Crystal record: TaSnSe4 (P-6m2)

This crystal was modelled from TaWSe4 (P-6m2; itself made from WSe2 by substitution) by replacing W by Sn.

How was it computed?
We optimised the atoms and lattice with plane-wave PBE+D3(BJ) in VASP, keeping the symmetry. For comparison we relaxed it with r2SCAN+rVV10 (VASP).

Computing times, on virtual CPUs of a shared server
Method | k-points | One run
PBE+D3(BJ) (VASP) | 12×12×3 | 43 s on 1 CPU
r2SCAN+rVV10 (VASP) | 12×12×3 | 4.2 min on 2 CPUs
One run is the wall time to compute the 6-atom cell from scratch, at fixed geometry with those k-points, plus any analysis of its bands, orbitals and charges, which differs between methods.

The plasma energy is the unscreened one, from the bands' slopes on the Fermi surface, which was sampled on a fine grid of its own, and not on the k-mesh. It is not the plasmon's energy, which is shifted by transitions between bands. Among metals that have been measured, Drude fits to optical data mostly come within 10% of such values for simple and noble metals. They are up to about 40% lower for transition metals and their compounds, and lower still for strongly correlated ones. The mean over directions is a root mean square. Spin-orbit coupling can matter with Ta: in tests on metals with 5d elements, it lowered the plasma energy by 5% typically and 17% at most. The product ρλ of resistivity and mean free path follows from the Fermi surface alone, which was sampled on a fine grid of its own, and not on the k-mesh. It assumes one mean free path λ for all electrons, and gives neither ρ nor λ by itself. The smaller it is, the less resistivity a thin film's or wire's surfaces add. As a guide to real films it is rough: among metals that have been measured, fits to resistivity against thickness match it for some, and are larger for most, at times tenfold. The mean over directions is a harmonic one, and can be far from the value in any one direction: here the values in the basal plane and along c differ by a factor of up to 2.2. Spin-orbit coupling can matter with Ta: in tests on W and Pt, it raised ρλ by 10 to 25%.

What does the calculation predict?
Formation energy (eV/atom): PBE+D3(BJ) gives −0.417, r2SCAN+rVV10 gives −0.503
Volume per atom (Å³): PBE+D3(BJ) gives 22.77, r2SCAN+rVV10 gives 23.92
Drude plasma energy (mean over directions), in eV: PBE+D3(BJ) gives 2.50
Resistivity times mean free path, ρλ (mean over directions), in 10⁻¹⁶ Ω m²: PBE+D3(BJ) gives 26.3

It has no band gap in PBE+D3(BJ), and the states at the Fermi level are mainly Ta d and Se p.

What is known of its stability?
At 0 K, PBE+D3(BJ) finds it unstable against strain, though PBE+D3(BJ) in the program GPAW finds no imaginary vibration at the zone centre.

Where are the atoms?
data_TaSnSe4
_symmetry_space_group_name_H-M 'P-6m2'
_symmetry_Int_Tables_number 187
_cell_length_a 3.581
_cell_length_b 3.581
_cell_length_c 12.302
_cell_angle_alpha 90
_cell_angle_beta 90
_cell_angle_gamma 120
loop_
_atom_site_label
_atom_site_fract_x
_atom_site_fract_y
_atom_site_fract_z
Se1 0.3333 0.6667 0.368
Se2 0.6667 0.3333 0.1439
Ta1 0.6667 0.3333 0.5
Sn1 0.3333 0.6667 0